Tetragonal Co2PtPdSi2 from first principles

The starting structure is a calculated one from the Open Quantum Materials Database.

Method
VASP relaxed the cell in r2SCAN, with PBE PAW potentials (Si, Co, Pd, Pt), a 450 eV cutoff, Gaussian smearing of 0.1 eV. That geometry also served for the hybrid HSE06 (VASP). A copy was also relaxed with PBEsol (VASP) and the machine-learned potential PET-OMat-S.

Computing times, on virtual CPUs of a shared Intel Xeon server
Method | k-points | One run
r2SCAN (VASP) | 11×11×6 | not given
r2SCAN (GPAW) | 11×11×6 | 2.5 min on 8 CPUs
PBEsol (VASP) | 11×11×6 | not given
OFR2 (VASP) | 11×11×6 | not given
r2SCAN+rVV10 (VASP) | 11×11×6 | not given
HSE06 (VASP) | 10×10×6 | not given
PET-OMat-S | n/a | under 1 s on 1 CPU
PBEsol+DMFT (w2dynamics) | 10×10×6 | not given
One run is the wall time to compute the 6-atom cell from scratch, at fixed geometry with those k-points, plus any analysis of its bands, orbitals and charges, which differs between methods. HSE06 (VASP) takes its exact exchange from every second k-point along each axis. DMFT's k-points and times are for primitive cells, which can have fewer atoms, and one run covers its bands and all the iterations of its loop.

The properties listed below are for a state with no moment on Co. HSE06 tends to make a metal's bands too wide and its moments too large, so a GGA is often nearer to measurement. The density of states is a broadened average over interpolated bands, and can be 20% or more from the value at the Fermi level itself.

Properties
Property | r2SCAN | PBEsol | PET-OMat-S | HSE06
Formation energy (eV/atom) | −0.478 | −0.613 | −0.554 | n/a
Bulk modulus (GPa) | n/a | 230 | 192 | n/a
Density of states within 0.4 eV of E_F (states/eV per atom) | 0.81 | 0.86 | n/a | 0.38
Shear modulus (GPa) | n/a | 72 | 64 | n/a

Stability
At 0 K, PBEsol finds no imaginary vibration at the zone centre.

Structure
The crystal is tetragonal (P4mm). Its primitive cell in JSON:
{"lattice_angstrom": [[3.5587, 0.0, 0.0], [0.0, -3.5587, 0.0], [0.0, 0.0, -5.949]], "species": ["Si", "Si", "Co", "Co", "Pd", "Pt"], "fractional": [[0.0, 0.0, 0.2327], [0.5, 0.5, 0.767], [0.5, 0.0, 0.0003], [0.0, 0.5, 0.0003], [0.0, 0.0, 0.631], [0.5, 0.5, 0.3655]]}